Relaxed structures: CoPd3Ni4

In CoPd3Ni4, every Co atom was replaced by Mn or Fe. Each began in the structure of CoPd3Ni4, and the atoms and the lattice relaxed within its symmetry.

CoPd3Ni4 (I4/mmm), spin-polarized, relaxed in rVV10:
{"group": "I4/mmm", "cell": {"a": 3.779, "c": 14.516}, "sites": [["Co", "2a", 0, 0, 0], ["Ni", "8g", 0, 0.5, 0.1201], ["Pd", "2b", 0, 0, 0.5], ["Pd", "4e", 0, 0, 0.2509]]}

CoPd3Ni4 (I4/mmm), spin-polarized, relaxed in HSE06:
{"group": "I4/mmm", "cell": {"a": 3.84, "c": 14.355}, "sites": [["Co", "2a", 0, 0, 0], ["Ni", "8g", 0, 0.5, 0.1225], ["Pd", "2b", 0, 0, 0.5], ["Pd", "4e", 0, 0, 0.2486]]}

CoPd3Ni4 (I4/mmm), spin-polarized, relaxed in HISS:
{"group": "I4/mmm", "cell": {"a": 3.882, "c": 14.288}, "sites": [["Co", "2a", 0, 0, 0], ["Ni", "8g", 0, 0.5, 0.1233], ["Pd", "2b", 0, 0, 0.5], ["Pd", "4e", 0, 0, 0.249]]}

MnPd3Ni4 (I4/mmm), spin-polarized, relaxed in rVV10:
{"group": "I4/mmm", "cell": {"a": 3.785, "c": 14.772}, "sites": [["Mn", "2a", 0, 0, 0], ["Ni", "8g", 0, 0.5, 0.1228], ["Pd", "2b", 0, 0, 0.5], ["Pd", "4e", 0, 0, 0.2522]]}

MnPd3Ni4 (I4/mmm), spin-polarized, relaxed in r2SCAN:
{"group": "I4/mmm", "cell": {"a": 3.73, "c": 14.629}, "sites": [["Mn", "2a", 0, 0, 0], ["Ni", "8g", 0, 0.5, 0.1244], ["Pd", "2b", 0, 0, 0.5], ["Pd", "4e", 0, 0, 0.2528]]}

MnPd3Ni4 (I4/mmm), spin-polarized, relaxed in HSE06:
{"group": "I4/mmm", "cell": {"a": 3.77, "c": 15.279}, "sites": [["Mn", "2a", 0, 0, 0], ["Ni", "8g", 0, 0.5, 0.1263], ["Pd", "2b", 0, 0, 0.5], ["Pd", "4e", 0, 0, 0.2495]]}

MnPd3Ni4 (I4/mmm), spin-polarized, relaxed in HISS (doubtful):
{"group": "I4/mmm", "cell": {"a": 3.804, "c": 15.296}, "sites": [["Mn", "2a", 0, 0, 0], ["Ni", "8g", 0, 0.5, 0.127], ["Pd", "2b", 0, 0, 0.5], ["Pd", "4e", 0, 0, 0.2494]]}

FePd3Ni4 (I4/mmm), spin-polarized, relaxed in rVV10:
{"group": "I4/mmm", "cell": {"a": 3.786, "c": 14.575}, "sites": [["Fe", "2a", 0, 0, 0], ["Ni", "8g", 0, 0.5, 0.1205], ["Pd", "2b", 0, 0, 0.5], ["Pd", "4e", 0, 0, 0.2518]]}

FePd3Ni4 (I4/mmm), spin-polarized, relaxed in HSE06:
{"group": "I4/mmm", "cell": {"a": 3.72, "c": 15.249}, "sites": [["Fe", "2a", 0, 0, 0], ["Ni", "8g", 0, 0.5, 0.1239], ["Pd", "2b", 0, 0, 0.5], ["Pd", "4e", 0, 0, 0.2499]]}

FePd3Ni4 (I4/mmm), spin-polarized, relaxed in HISS:
{"group": "I4/mmm", "cell": {"a": 3.759, "c": 15.338}, "sites": [["Fe", "2a", 0, 0, 0], ["Ni", "8g", 0, 0.5, 0.1255], ["Pd", "2b", 0, 0, 0.5], ["Pd", "4e", 0, 0, 0.2496]]}
